Relaxed structures: CuGaSe2

In CuGaSe2, a fraction x of the Se atoms was replaced by S. Every composition used one cell of 8 atoms with 4 of these sites, and the atoms and the lattice relaxed.

Cu2Ga2Se3S (C2), relaxed in r2SCAN (VASP):
{"group": "C2", "cell": {"a": 12.236, "b": 5.546, "c": 5.528, "beta": 116.52}, "sites": [["Cu", "4c", 0.1177, 0.8861, 0.8517], ["Ga", "4c", 0.1232, 0.3665, 0.3787], ["S", "2b", 0, 0.1271, 0.5], ["Se", "2a", 0, 0.6256, 0], ["Se", "4c", 0.2498, 0.121, 0.2432]]}

Cu2Ga2Se3S (C2), relaxed in LDA (SIESTA):
{"group": "C2", "cell": {"a": 12.181, "b": 5.499, "c": 5.473, "beta": 116.3}, "sites": [["Cu", "4c", 0.1166, 0.8877, 0.8474], ["Ga", "4c", 0.1231, 0.3658, 0.3791], ["S", "2b", 0, 0.1232, 0.5], ["Se", "2a", 0, 0.6295, 0], ["Se", "4c", 0.2496, 0.1202, 0.2388]]}

CuGaSeS (Cc), relaxed in r2SCAN (VASP):
{"group": "Cc", "cell": {"a": 7.728, "b": 7.729, "c": 6.615, "beta": 125.33}, "sites": [["Cu", "4a", 0.1366, 0.1404, 0.5005], ["Ga", "4a", 0.1162, 0.3804, 0.9997], ["S", "4a", 0.4974, 0.1236, 0.7496], ["Se", "4a", 0.4998, 0.3785, 0.2501]]}

CuGaSeS (Cc), relaxed in LDA (GPAW):
{"group": "Cc", "cell": {"a": 7.616, "b": 7.617, "c": 6.552, "beta": 125.2}, "sites": [["Cu", "4a", 0.1139, 0.1398, 0.4996], ["Ga", "4a", 0.1335, 0.3803, 0.0002], ["S", "4a", 0.256, 0.3726, 0.7503], ["Se", "4a", 0.2466, 0.1182, 0.2499]]}

Cu2Ga2SeS3 (C2), relaxed in r2SCAN (VASP):
{"group": "C2", "cell": {"a": 11.929, "b": 5.38, "c": 5.4, "beta": 116.67}, "sites": [["Cu", "4c", 0.1323, 0.1139, 0.3678], ["Ga", "4c", 0.1267, 0.6336, 0.8825], ["S", "2a", 0, 0.8786, 0], ["S", "4c", 0.2498, 0.8785, 0.7522], ["Se", "2b", 0, 0.3695, 0.5]]}

Cu2Ga2SeS3 (C2), relaxed in PBEsol (VASP):
{"group": "C2", "cell": {"a": 11.887, "b": 5.346, "c": 5.362, "beta": 116.58}, "sites": [["Cu", "4c", 0.1324, 0.1139, 0.3678], ["Ga", "4c", 0.1268, 0.6338, 0.8827], ["S", "2a", 0, 0.8824, 0], ["S", "4c", 0.2498, 0.8784, 0.7483], ["Se", "2b", 0, 0.3653, 0.5]]}

Cu2Ga2SeS3 (C2), relaxed in LDA (SIESTA):
{"group": "C2", "cell": {"a": 11.862, "b": 5.316, "c": 5.339, "beta": 116.53}, "sites": [["Cu", "4c", 0.1333, 0.1121, 0.367], ["Ga", "4c", 0.127, 0.6347, 0.884], ["S", "2a", 0, 0.8846, 0], ["S", "4c", 0.2498, 0.8783, 0.747], ["Se", "2b", 0, 0.3652, 0.5]]}
